Crystal record: Ag2ZnCrF7 (Imma)

The starting structure is that of Na2ZnAlF7 (Imma), with Al replaced by Cr, and Na replaced by Ag.

VASP relaxed the atoms and the lattice in PBE+U, with PBE PAW potentials (F, Cr_pv, Zn, Ag), a 520 eV cutoff, Gaussian smearing of 0.05 eV, U = 3.7 eV on Cr d and 4×4×4 k-points along the computed cell's own vectors. r2SCAN was run once at that geometry, with no U, from the same starting spins. Its potential for Cr has the 3p shell in the core. The spins are collinear and spin–orbit coupling is left out, so no moment has an orbital part. An atom's moment is the part within a sphere round it, so the atoms' moments needn't add up to the cell's. In a test, such moments on V to Ni lay typically 0.2 to 0.4 μB from measured ordered moments. In a test, a search of spin orders like the one below ended with antiparallel spins for three in four known antiferromagnets, and with parallel ones for seven in eight ferromagnets.

Computing times, on virtual CPUs of a shared Intel Xeon server
Method | k-points | Work | Runs | Total CPU time
PBE+U (VASP) | 4×4×4 | 1 cell of 22 atoms, relaxed | 3 | 2.3 h
r2SCAN (VASP) | 4×4×4 | 1 cell of 22 atoms, fixed geometry | 1 | 2.6 h
A total includes any relaxation, mostly from another method's geometry, and further runs for band edges, spin states, other properties or references, whose cells and meshes can differ.

The PBE+U formation energy is against the pure elements, each relaxed by the same method but with no U on Cr. It includes the fitted corrections of Wang et al. (2021) that the Materials Project uses: −0.462 eV for each F and −1.999 eV for each Cr. In a test on known compounds, such values lay typically 0.05 eV per atom from measured enthalpies, and over 0.18 in one case of ten. It doesn't show whether the crystal is stable against other compounds.

The crystal is orthorhombic, Imma (No. 74), with a = 7.436 Å, b = 10.588 Å, c = 7.868 Å. These and the sites are of the conventional cell, and the computed one has 22 atoms.

Element | Site | Position | Spin moment in PBE+U (μB) | Spin moment in r2SCAN (μB)
F | 16j | 0.1921, 0.1138, 0.5686 | 0.00 | 0.01
F | 8h | 0, 0.0909, 0.2811 | 0.00 | 0.00
F | 4e | 0, 3/4, 0.1534 | 0.00 | 0.00
Cr | 4b | 0, 0, 1/2 | 2.92 | 2.88
Zn | 4d | 1/4, 1/4, 3/4 | 0.00 | 0.00
Ag | 4a | 0, 0, 0 | 0.00 | 0.00
Ag | 4c | 1/4, 1/4, 1/4 | 0.00 | 0.00

Net spin moment of the 22-atom cell: PBE+U gives 6.00 μB, r2SCAN gives 6.00 μB
Formation energy: PBE+U gives −2.284 eV/atom
Volume: PBE+U gives 14.08 Å³ per atom

In PBE+U the state given has parallel spins, and a gap at the computed k-points. Its spins started with sizes of 4 μB on Cr. The crystal was first relaxed from a start with parallel spins, and one other pattern of signs was then tried at that geometry. The first state is the one given. The other had antiparallel spins that cancel, and lay within 1 meV per atom of Cr of it, above or below. So small a difference leaves the true order open. The relaxation kept the symmetry of the atoms and their starting spins. Any distortions of under 0.02 Å were then averaged out.

The measured lattice constant a is 7.3165 Å (quoted by Cai et al., 2009), while PBE+U gives 7.436 Å. The measured lattice constant c is 7.6877 Å (quoted by Cai et al., 2009), while PBE+U gives 7.868 Å. The measured lattice constant b is 10.362 Å (quoted by Cai et al., 2009), while PBE+U gives 10.588 Å.